LiV2F7 (C2/c)

The starting structure is Materials Project mp-756227.

VASP relaxed the atoms and the lattice in PBE+U, with PBE PAW potentials (Li_sv, F, V_pv), a 520 eV cutoff, Gaussian smearing of 0.05 eV, U = 3.25 eV on V d and 5×5×4 k-points along the computed cell's own vectors. r2SCAN was run once at that geometry, with no U, from the same starting spins. The spins are collinear and spin–orbit coupling is left out, so no moment has an orbital part. An atom's moment is the part within a sphere round it, so the atoms' moments needn't add up to the cell's. In a test, such moments on V to Ni lay typically 0.2 to 0.4 μB from measured ordered moments. In a test, a search of spin orders like the one below ended with antiparallel spins for three in four known antiferromagnets, and with parallel ones for seven in eight ferromagnets.

Computing times, on virtual CPUs of a shared Intel Xeon server
Method | k-points | Work | Runs | Total CPU time
PBE+U (VASP) | 5×5×4 | 1 cell of 20 atoms, relaxed | 4 | 10 h
r2SCAN (VASP) | 5×5×4 | 1 cell of 20 atoms, fixed geometry | 1 | 2.5 h
A total includes any relaxation, mostly from another method's geometry, and further runs for band edges, spin states, other properties or references, whose cells and meshes can differ.

The PBE+U formation energy is against the pure elements, each relaxed by the same method but with no U on V. It includes the fitted corrections of Wang et al. (2021) that the Materials Project uses: −0.462 eV for each F and −1.700 eV for each V. In a test on known compounds, such values lay typically 0.05 eV per atom from measured enthalpies, and over 0.18 in one case of ten. It doesn't show whether the crystal is stable against other compounds.

The crystal is monoclinic, C2/c (No. 15), with a = 17.561 Å, b = 4.929 Å, c = 5.596 Å, β = 91.8°. These and the sites are of the conventional cell, and the computed one has 20 atoms.

Element | Site | Position | Spin moment in PBE+U (μB) | Spin moment in r2SCAN (μB)
Li | 4c | 1/4, 1/4, 0 | 0.00 | 0.00
F | 8f | 0.0741, 0.5635, 0.0929 | 0.00 | 0.01
F | 8f | 0.3606, 0.4390, 0.0114 | 0.00 | 0.00
F | 8f | 0.2063, 0.4043, 0.2982 | 0.00 | 0.00
F | 4e | 0, 0.1136, 1/4 | 0.00 | −0.01
V | 8f | 0.1056, 0.2552, 0.2919 | 1.91 | 1.88

Property | Method and value
Net spin moment of the 20-atom cell | PBE+U gives 8.00 μB, r2SCAN gives 8.00 μB
Formation energy | PBE+U gives −3.222 eV/atom
Volume | PBE+U gives 12.10 Å³ per atom

In PBE+U the state given has parallel spins, and a gap at the computed k-points. Its spins started with sizes of 3 μB on V. The crystal was first relaxed from a start with parallel spins, and two other patterns of signs were then tried at that geometry. The first state is the one given. The nearest other had antiparallel spins that cancel, and lay 2 meV per atom of V above it. So small a difference leaves the true order open. The relaxation kept the symmetry of the atoms and their starting spins. Any distortions of under 0.02 Å were then averaged out.